Tetragonal ScB4Sb5 from first principles

This crystal was derived from AlB4N5 (I-4; itself made from BN by substitution) by replacing Al by Sc, then replacing N by Sb.

How was it computed?
HSE06: hybrid DFT (VASP), gave the structure
r2SCAN: meta-GGA DFT (VASP), relaxed for itself
PET-MAD-S 1.6+D3(BJ): machine-learned potential, relaxed for itself

Computing times, on virtual CPUs of a shared Intel Xeon server
Method | k-points | One run
HSE06 (VASP) | 3×3×3 | 5.3 min on 12 CPUs
r2SCAN (VASP) | 7×7×7 | 7.6 min on 2 CPUs
MVS (VASP) | 7×7×7 | 9.2 min on 1 CPU
mBJ (VASP) | 7×7×7 | 23 min on 1 CPU
DD-RSH-CAM (VASP) | 4×4×4 | 13 min on 16 CPUs
PET-MAD-S 1.6+D3(BJ) | n/a | under 1 s on 1 CPU
One run is the wall time to compute the 10-atom cell from scratch, at fixed geometry with those k-points, plus any analysis of its bands, orbitals and charges, which differs between methods. One run of DD-RSH-CAM (VASP) leaves out the run for its permittivity. Semilocal runs correct the energies, forces and stresses of HSE06 (VASP) for a coarse k-mesh, and a single run's time leaves them out.

Spin-orbit coupling is left out of the properties listed below, though the crystal holds Sb. The HSE06 k-mesh is coarse, which can put its gap about 0.05 eV off.

Where are the atoms?
The crystal is tetragonal (I-4). Its primitive cell in POSCAR format:
ScB4Sb5
1.0
-2.8411 -4.2889 -4.2889
-2.8411 4.2889 4.2889
2.8411 4.2889 -4.2889
B Sb Sc
4 5 1
Direct
0.8964 0.6866 0.5781
0.3134 0.8915 0.2098
0.6817 0.1036 0.7902
0.1085 0.3183 0.4219
0.3083 0.9692 0.8858
0.75 0.25 0.5
0.0834 0.4225 0.1142
0.5775 0.6917 0.661
0.0308 0.9166 0.339
0.5 0.5 0

What does the calculation predict?
Property | HSE06 | r2SCAN | PET-MAD-S 1.6+D3(BJ)
Band gap (eV) | 1.17 | 0.75 | n/a
Formation energy (eV/atom) | 0.379 | 0.382 | 0.376
Volume per atom (Å³) | 20.90 | 21.26 | 20.76
Bulk modulus (GPa) | n/a | n/a | 76
Harmonic-mean electron mass (m_e) | 0.751 | 0.821 | n/a
Harmonic-mean hole mass (m_e) | 0.40 | 0.42 | n/a

In HSE06 the gap is indirect; the valence edge is mainly Sb p, Sc d and B p. PBEsol in the program VASP disagrees on the band gap, giving 0.44 eV.

What is known of its stability?
At 0 K, PET-MAD-S 1.6+D3(BJ) finds it unstable, with imaginary vibration in a supercell of 80 atoms (down to 26i cm⁻¹). In HSE06 it is unstable against its elements.